Relaxed structures: Ti2Ru3Ir3Al4

In Ti2Ru3Ir3Al4, one Ir atom in 6 (next to 6 Al, 4 Ir, 2 Ru and 2 Ti) was replaced by Fe, Co or Rh. All runs used one cell of 24 atoms, in which the atoms and the lattice relaxed.

Ti2Ru3Ir3Al4 (Imm2), relaxed in r2SCAN+rVV10:
{"group": "Imm2", "cell": {"a": 4.235, "b": 4.259, "c": 18.122}, "sites": [["Al", "2a", 0, 0, 0.3316], ["Al", "2a", 0, 0, 0.5011], ["Al", "2a", 0, 0, 0.6675], ["Al", "2a", 0, 0, 0.8293], ["Ir", "2b", 0, 0.5, 0.0832], ["Ir", "2b", 0, 0.5, 0.4149], ["Ir", "2b", 0, 0.5, 0.9151], ["Ru", "2b", 0, 0.5, 0.2508], ["Ru", "2b", 0, 0.5, 0.5828], ["Ru", "2b", 0, 0.5, 0.7511], ["Ti", "2a", 0, 0, 0.0008], ["Ti", "2a", 0, 0, 0.172]]}

Ti2Ru3Ir3Al4 (Imm2), relaxed in HSE06:
{"group": "Imm2", "cell": {"a": 4.232, "b": 4.252, "c": 18.096}, "sites": [["Al", "2a", 0, 0, 0.3313], ["Al", "2a", 0, 0, 0.5016], ["Al", "2a", 0, 0, 0.6675], ["Al", "2a", 0, 0, 0.8287], ["Ir", "2b", 0, 0.5, 0.0832], ["Ir", "2b", 0, 0.5, 0.415], ["Ir", "2b", 0, 0.5, 0.9152], ["Ru", "2b", 0, 0.5, 0.2508], ["Ru", "2b", 0, 0.5, 0.5828], ["Ru", "2b", 0, 0.5, 0.7511], ["Ti", "2a", 0, 0, 0.0008], ["Ti", "2a", 0, 0, 0.1721]]}

Ti2Ru3Ir3Al4 (Imm2), relaxed in HSEsol:
{"group": "Imm2", "cell": {"a": 4.207, "b": 4.227, "c": 17.988}, "sites": [["Al", "2b", 0, 0.5, 0.3312], ["Al", "2b", 0, 0.5, 0.5016], ["Al", "2b", 0, 0.5, 0.6676], ["Al", "2b", 0, 0.5, 0.8287], ["Ir", "2a", 0, 0, 0.0832], ["Ir", "2a", 0, 0, 0.415], ["Ir", "2a", 0, 0, 0.9153], ["Ru", "2a", 0, 0, 0.2506], ["Ru", "2a", 0, 0, 0.5828], ["Ru", "2a", 0, 0, 0.751], ["Ti", "2b", 0, 0.5, 0.0009], ["Ti", "2b", 0, 0.5, 0.172]]}

Fe substituting for Ir (next to 6 Al, 4 Ir, 2 Ru and 2 Ti) in Ti2Ru3Ir3Al4 (Imm2), 1 in 6, relaxed in r2SCAN:
24
Lattice="-4.2248 -4.2619 0 -4.2244 4.2614 0 -2.1122 2.1307 -9.0475" pbc="T T T"
Ru -8.449 2.13 -7.552
Ru -4.224 2.131 -7.567
Ir -6.337 0 -7.547
Ir -6.337 4.261 -7.547
Al -4.222 0.003 -6.025
Al -4.227 4.258 -6.025
Ti -6.329 2.137 -5.946
Ti -2.12 2.124 -5.946
Ru -4.225 -2.131 -4.496
Ru -6.337 0 -4.502
Ru -2.112 0 -4.486
Ru -4.224 2.131 -4.492
Al -6.335 -2.088 -3.012
Al -8.408 0.001 -3.048
Al -4.265 -0.002 -3.048
Al -6.339 2.088 -3.012
Ir -2.112 0 -1.552
Ir -4.225 -2.131 -1.539
Fe -6.337 0 -1.527
Ir -4.224 2.131 -1.541
Al -6.336 -2.114 -0.005
Ti -8.392 0 -0.026
Ti -4.281 -0.001 -0.026
Al -6.337 2.113 -0.005

Fe substituting for Ir (next to 6 Al, 4 Ir, 2 Ru and 2 Ti) in Ti2Ru3Ir3Al4 (Imm2), 1 in 6, relaxed in PBEsol:
24
Lattice="-4.2098 -4.2485 0 -4.2092 4.2479 0 -2.1046 2.124 -9.0182" pbc="T T T"
Ir -6.314 0 -7.521
Ru -8.419 2.124 -7.524
Ru -4.209 2.124 -7.543
Ir -6.314 4.248 -7.522
Al -4.207 0.004 -6.003
Al -4.212 4.244 -6.003
Ti -6.305 2.13 -5.93
Ti -2.114 2.118 -5.93
Ru -4.21 -2.124 -4.483
Ru -6.314 0 -4.489
Ru -2.105 0 -4.474
Ru -4.209 2.124 -4.479
Al -6.312 -2.086 -3.008
Al -8.38 0.002 -3.035
Al -4.249 -0.002 -3.035
Al -6.317 2.085 -3.008
Ir -4.21 -2.124 -1.532
Fe -6.314 0 -1.52
Ir -2.105 0 -1.544
Ir -4.209 2.124 -1.535
Al -6.314 -2.109 -0.006
Ti -8.357 0 -0.026
Ti -4.272 -0.001 -0.026
Al -6.315 2.108 -0.006

Fe substituting for Ir (next to 6 Al, 4 Ir, 2 Ru and 2 Ti) in Ti2Ru3Ir3Al4 (Imm2), 1 in 6, relaxed in r2SCAN+rVV10:
24
Lattice="-4.2153 -4.252 0 -4.2149 4.2516 0 -2.1074 2.1258 -9.0267" pbc="T T T"
Ir -6.323 0 -7.529
Ru -8.43 2.125 -7.534
Ru -4.215 2.126 -7.55
Ir -6.322 4.251 -7.53
Al -4.213 0.003 -6.011
Al -4.217 4.248 -6.011
Ti -6.315 2.132 -5.934
Ti -2.115 2.119 -5.934
Ru -4.215 -2.126 -4.486
Ru -6.323 0 -4.493
Ru -2.108 0 -4.476
Ru -4.215 2.126 -4.482
Al -6.321 -2.083 -3.005
Al -8.389 0.001 -3.041
Al -4.256 -0.002 -3.041
Al -6.325 2.082 -3.005
Ir -4.215 -2.126 -1.535
Fe -6.323 0 -1.523
Ir -2.108 0 -1.548
Ir -4.215 2.126 -1.537
Al -6.322 -2.109 -0.005
Ti -8.374 0 -0.026
Ti -4.272 -0.001 -0.026
Al -6.323 2.108 -0.005

Fe substituting for Ir (next to 6 Al, 4 Ir, 2 Ru and 2 Ti) in Ti2Ru3Ir3Al4 (Imm2), 1 in 6, relaxed in HSE06:
24
Lattice="-4.2145 -4.2454 0 -4.2142 4.2451 0 -2.1071 2.1225 -9.0119" pbc="T T T"
Al -8.428 0.02 -9.009
Al -8.429 4.224 -9.009
Ir -6.322 0 -7.52
Ru -8.429 2.122 -7.524
Ru -4.214 2.122 -7.537
Ir -6.321 4.245 -7.519
Al -4.212 0.003 -6.001
Al -4.216 4.242 -6.001
Ti -6.315 2.13 -5.921
Ti -2.113 2.115 -5.921
Ru -4.214 -2.123 -4.478
Ru -6.322 0 -4.492
Ru -2.107 0 -4.47
Ru -4.214 2.122 -4.475
Al -6.32 -2.074 -3.004
Al -8.383 0.001 -3.043
Al -4.261 -0.002 -3.043
Al -6.323 2.073 -3.004
Ir -4.214 -2.123 -1.531
Fe -6.322 0 -1.522
Ir -2.107 0 -1.545
Ir -4.214 2.122 -1.532
Ti -8.379 0.001 -0.022
Ti -4.264 -0.001 -0.022

Co substituting for Ir (next to 6 Al, 4 Ir, 2 Ru and 2 Ti) in Ti2Ru3Ir3Al4 (Imm2), 1 in 6, relaxed in r2SCAN:
24
Lattice="-4.229 -4.2619 0 -4.2292 4.2621 0 -2.1146 2.131 -9.0404" pbc="T T T"
Al -8.458 0.011 -9.039
Al -8.458 4.251 -9.039
Ru -8.458 2.131 -7.559
Ru -4.229 2.131 -7.558
Ir -6.344 0 -7.54
Ir -6.344 4.262 -7.543
Al -4.228 0.003 -6.013
Al -4.23 4.259 -6.013
Ti -6.341 2.137 -5.932
Ti -2.118 2.125 -5.932
Ru -4.229 -2.131 -4.494
Ru -6.344 0 -4.486
Ru -2.115 0 -4.495
Ru -4.229 2.131 -4.492
Al -8.435 0 -3.065
Al -4.252 0 -3.065
Al -6.343 -2.107 -3.026
Al -6.344 2.107 -3.026
Ir -4.229 -2.131 -1.536
Co -6.344 0 -1.531
Ir -2.115 0 -1.545
Ir -4.229 2.131 -1.537
Ti -8.426 0.001 -0.01
Ti -4.261 -0.001 -0.01

Co substituting for Ir (next to 6 Al, 4 Ir, 2 Ru and 2 Ti) in Ti2Ru3Ir3Al4 (Imm2), 1 in 6, relaxed in PBEsol:
24
Lattice="-4.2147 -4.248 0 -4.2149 4.2482 0 -2.1074 2.1241 -9.0116" pbc="T T T"
Ir -6.322 0 -7.516
Ru -8.43 2.124 -7.53
Ru -4.215 2.124 -7.534
Ir -6.322 4.248 -7.519
Al -4.213 0.004 -5.992
Al -4.217 4.244 -5.992
Ti -6.319 2.131 -5.916
Ti -2.111 2.117 -5.916
Ru -4.215 -2.124 -4.48
Ru -6.322 0 -4.479
Ru -2.107 0 -4.481
Ru -4.215 2.124 -4.478
Al -6.322 -2.097 -3.018
Al -8.403 0 -3.049
Al -4.241 0 -3.049
Al -6.323 2.098 -3.018
Ir -4.215 -2.124 -1.531
Co -6.322 0 -1.523
Ir -2.107 0 -1.539
Ir -4.215 2.124 -1.531
Al -6.322 -2.111 -0.002
Ti -8.394 0.001 -0.009
Ti -4.251 -0.001 -0.009
Al -6.322 2.111 -0.002

Co substituting for Ir (next to 6 Al, 4 Ir, 2 Ru and 2 Ti) in Ti2Ru3Ir3Al4 (Imm2), 1 in 6, relaxed in r2SCAN+rVV10:
24
Lattice="-4.2193 -4.2519 0 -4.2195 4.252 0 -2.1097 2.126 -9.0203" pbc="T T T"
Ir -6.329 0 -7.523
Ru -8.439 2.126 -7.541
Ru -4.219 2.126 -7.541
Ir -6.329 4.252 -7.527
Al -4.218 0.003 -5.999
Al -4.221 4.249 -5.999
Ti -6.326 2.132 -5.92
Ti -2.113 2.12 -5.92
Ru -4.219 -2.126 -4.484
Ru -6.329 0 -4.477
Ru -2.11 0 -4.485
Ru -4.219 2.126 -4.482
Al -8.415 0 -3.057
Al -4.244 0 -3.057
Al -6.329 -2.1 -3.019
Al -6.33 2.101 -3.019
Ir -4.219 -2.126 -1.533
Co -6.329 0 -1.527
Ir -2.11 0 -1.541
Ir -4.219 2.126 -1.533
Al -6.329 -2.114 0.001
Ti -8.407 0.001 -0.01
Ti -4.252 -0.001 -0.01
Al -6.329 2.115 0.001

Co substituting for Ir (next to 6 Al, 4 Ir, 2 Ru and 2 Ti) in Ti2Ru3Ir3Al4 (Imm2), 1 in 6, relaxed in HSE06:
24
Lattice="-4.2164 -4.2449 0 -4.2165 4.245 0 -2.1082 2.1225 -9.0107" pbc="T T T"
Al -8.433 0.01 -8.999
Al -8.433 4.235 -8.999
Ir -6.325 0 -7.516
Ru -8.433 2.123 -7.535
Ru -4.216 2.123 -7.533
Ir -6.325 4.245 -7.519
Al -4.216 0.002 -5.991
Al -4.217 4.243 -5.991
Ti -6.322 2.128 -5.91
Ti -2.111 2.117 -5.91
Ru -4.216 -2.122 -4.48
Ru -6.325 0 -4.473
Ru -2.108 0 -4.484
Ru -4.216 2.123 -4.478
Al -8.41 0 -3.066
Al -4.239 0 -3.066
Al -6.324 -2.101 -3.024
Al -6.325 2.101 -3.024
Ir -4.216 -2.122 -1.528
Co -6.325 0 -1.528
Ir -2.108 0 -1.537
Ir -4.216 2.123 -1.528
Ti -8.408 0.001 -0.005
Ti -4.242 -0.001 -0.005

Rh substituting for Ir (next to 6 Al, 4 Ir, 2 Ru and 2 Ti) in Ti2Ru3Ir3Al4 (Imm2), 1 in 6, relaxed in r2SCAN:
24
Lattice="-4.2435 -4.2702 0 -4.2436 4.2703 0 -2.1218 2.1351 -9.0734" pbc="T T T"
Ti -6.362 -2.135 -9.061
Al -4.243 -0.001 -9.057
Ti -6.369 2.135 -9.061
Al -4.244 4.271 -9.057
Ir -6.365 0 -7.564
Ru -8.487 2.135 -7.573
Ru -4.244 2.135 -7.575
Ir -6.365 4.27 -7.564
Ti -6.364 -2.135 -5.951
Al -4.243 0.001 -6.033
Ti -6.367 2.135 -5.951
Al -4.244 4.269 -6.033
Ru -4.244 -2.135 -4.514
Ru -6.365 0 -4.52
Ru -2.122 0 -4.522
Ru -4.244 2.135 -4.516
Al -4.244 0.001 -3.097
Al -6.365 2.135 -3.054
Al -2.122 2.135 -3.054
Al -4.243 4.27 -3.097
Ir -4.244 -2.135 -1.541
Rh -6.365 0 -1.548
Ir -2.122 0 -1.545
Ir -4.244 2.135 -1.541

Rh substituting for Ir (next to 6 Al, 4 Ir, 2 Ru and 2 Ti) in Ti2Ru3Ir3Al4 (Imm2), 1 in 6, relaxed in PBEsol:
24
Lattice="-4.2286 -4.2552 0 -4.2289 4.2554 0 -2.1144 2.1277 -9.0469" pbc="T T T"
Ti -6.341 -2.127 -9.031
Al -8.458 0.003 -9.033
Al -4.229 -0.002 -9.033
Ti -6.346 2.128 -9.031
Ru -4.229 2.128 -7.552
Ir -6.343 0 -7.541
Ru -8.458 2.128 -7.549
Ir -6.343 4.255 -7.541
Al -4.228 0.001 -6.014
Al -4.229 4.255 -6.014
Ti -6.345 2.128 -5.936
Ti -2.113 2.127 -5.936
Ru -4.229 -2.128 -4.502
Ru -6.343 0 -4.511
Ru -2.114 0 -4.511
Ru -4.229 2.128 -4.505
Al -8.455 0 -3.082
Al -4.231 0.001 -3.082
Al -6.344 -2.125 -3.048
Al -6.343 2.126 -3.048
Ir -4.229 -2.128 -1.536
Rh -6.343 0 -1.543
Ir -2.114 0 -1.54
Ir -4.229 2.128 -1.536

Rh substituting for Ir (next to 6 Al, 4 Ir, 2 Ru and 2 Ti) in Ti2Ru3Ir3Al4 (Imm2), 1 in 6, relaxed in r2SCAN+rVV10:
24
Lattice="-4.2336 -4.26 0 -4.2338 4.2602 0 -2.1169 2.1301 -9.0532" pbc="T T T"
Ti -6.347 -2.13 -9.041
Al -4.233 -0.001 -9.037
Ti -6.354 2.13 -9.041
Al -4.234 4.261 -9.037
Ru -8.467 2.13 -7.555
Ru -4.234 2.13 -7.558
Ir -6.351 0 -7.547
Ir -6.351 4.26 -7.547
Al -4.233 0.001 -6.019
Al -4.234 4.259 -6.019
Ti -6.349 -2.13 -5.939
Ti -6.352 2.13 -5.939
Ru -4.234 -2.13 -4.504
Ru -6.351 0 -4.51
Ru -2.117 0 -4.512
Ru -4.234 2.13 -4.506
Al -4.234 0.001 -3.089
Al -4.233 4.26 -3.089
Al -6.35 2.13 -3.047
Al -2.117 2.13 -3.047
Ir -4.234 -2.13 -1.538
Rh -6.351 0 -1.544
Ir -2.117 0 -1.541
Ir -4.234 2.13 -1.538

Rh substituting for Ir (next to 6 Al, 4 Ir, 2 Ru and 2 Ti) in Ti2Ru3Ir3Al4 (Imm2), 1 in 6, relaxed in HSE06:
24
Lattice="-4.2311 -4.2539 0 -4.231 4.2538 0 -2.1155 2.1269 -9.0388" pbc="T T T"
Ti -6.344 -2.127 -9.026
Al -4.231 -0.001 -9.013
Ti -6.349 2.127 -9.026
Al -4.231 4.255 -9.013
Ir -6.347 0 -7.537
Ru -8.462 2.127 -7.543
Ru -4.231 2.127 -7.546
Ir -6.347 4.254 -7.536
Al -4.231 0.001 -6.008
Al -4.232 4.253 -6.008
Ti -6.346 -2.127 -5.926
Ti -6.348 2.127 -5.926
Ru -4.231 -2.127 -4.496
Ru -6.347 0 -4.504
Ru -2.116 0 -4.506
Ru -4.231 2.127 -4.499
Al -4.231 0.001 -3.095
Al -4.231 4.253 -3.095
Al -6.346 2.128 -3.049
Al -2.116 2.126 -3.049
Ir -4.231 -2.127 -1.532
Rh -6.347 0 -1.54
Ir -2.116 0 -1.536
Ir -4.231 2.127 -1.532

Rh substituting for Ir (next to 6 Al, 4 Ir, 2 Ru and 2 Ti) in Ti2Ru3Ir3Al4 (Imm2), 1 in 6, relaxed in HSEsol:
24
Lattice="-4.2054 -4.2284 0 -4.2053 4.2283 0 -2.1027 2.1142 -8.9847" pbc="T T T"
Ti -6.305 -2.114 -8.971
Al -8.411 0.002 -8.961
Al -4.205 -0.002 -8.961
Ti -6.311 2.114 -8.971
Ir -6.308 0 -7.491
Ru -8.411 2.114 -7.497
Ru -4.205 2.114 -7.5
Ir -6.308 4.228 -7.491
Al -4.205 0.001 -5.971
Al -4.206 4.227 -5.971
Ti -6.309 2.114 -5.892
Ti -2.102 2.114 -5.892
Ru -4.205 -2.114 -4.471
Ru -6.308 0 -4.479
Ru -2.103 0 -4.481
Ru -4.205 2.114 -4.473
Al -4.206 0.001 -3.075
Al -4.204 4.228 -3.075
Al -6.307 2.114 -3.032
Al -2.103 2.115 -3.032
Ir -4.205 -2.114 -1.521
Rh -6.308 0 -1.53
Ir -2.103 0 -1.526
Ir -4.205 2.114 -1.522
